Cubic MoAlF6 from first principles

The starting structure is a calculated one, made by putting other elements into a structure from the Materials Project or the Crystallography Open Database and relaxing it with the learned potential PET-OMat.

How was it computed?
r2SCAN: meta-GGA DFT (VASP), gave the structure
HSE06: hybrid DFT (VASP), at the r2SCAN geometry

Computing times, on virtual CPUs of a shared AMD EPYC server
Method | k-points | One run
r2SCAN (VASP) | 9×9×9 | not given
rMGGAC (VASP) | 9×9×9 | not given
SCAN (VASP) | 9×9×9 | not given
Hartree-Fock (VASP) | 3×3×3 | not given
HSE06 (VASP) | 8×8×8 | not given
PBEsol+DMFT (w2dynamics) | 14×14×14 | 9.5 min on 8 CPUs
One run is the wall time to compute the 8-atom cell from scratch, at fixed geometry with those k-points, plus any analysis of its bands, orbitals and charges, which differs between methods. HSE06 (VASP) takes its exact exchange from every second k-point along each axis. Semilocal runs correct the energies, forces and stresses of Hartree-Fock (VASP) for a coarse k-mesh, and a single run's time leaves them out. DMFT's k-points and times are for primitive cells, which can have fewer atoms, and one run covers its bands and all the iterations of its loop.

A machine-learned potential finds that this structure, once disturbed, distorts and gains at least 11 meV per atom. Bulk MoAlF6 was computed with parallel spins. At its relaxed geometry under PBEsol, the lower of two antiparallel starts ends within 15 meV per magnetic atom, so the true order is left open.

Where are the atoms?
data_MoAlF6
_symmetry_space_group_name_H-M 'Fm-3m'
_symmetry_Int_Tables_number 225
_cell_length_a 7.697
_cell_length_b 7.697
_cell_length_c 7.697
_cell_angle_alpha 90
_cell_angle_beta 90
_cell_angle_gamma 90
loop_
_atom_site_label
_atom_site_fract_x
_atom_site_fract_y
_atom_site_fract_z
F1 0 0 0.2337
Al1 0 0 0
Mo1 0 0 0.5

What does the calculation predict?
Method | Band gap (eV) | Formation energy (eV/atom) | Spin moment per atom (μB) | Volume per atom (Å³)
r2SCAN | 2.99 | −3.224 | 0.38 | 14.25
HSE06 | 4.48 | n/a | 0.38 | n/a

In r2SCAN the valence edge is mainly Mo d and F p; the conduction edge is mainly Mo d. Hartree-Fock typically makes a semiconductor's gap 5.9 eV too wide. Hartree-Fock in the program VASP disagrees on the band gap, giving 14.39 eV. Local-orbital LDA in the program SIESTA disagrees on the band gap, giving 1.44 eV. The Bethe-Salpeter method HSE06+BSE in the program VASP has no result, as its attraction between an electron and a hole came out nearly as large as the gap, or larger. Dynamical mean-field theory (PBEsol+DMFT in w2dynamics; U = 3.7 eV and J = 0.53 eV on Mo d; a static U of 12 eV on F p) describes the paramagnet at 600 K. Such results depend on U and J. The paramagnet is an insulator, but the Monte Carlo doesn't settle the size of its gap. It has unscreened d moments of up to 2.9 μB.

What is known of its stability?
At 0 K, the machine-learned potential MACE-MPA-0 finds it unstable, with imaginary vibration at the zone centre (down to 72i cm⁻¹).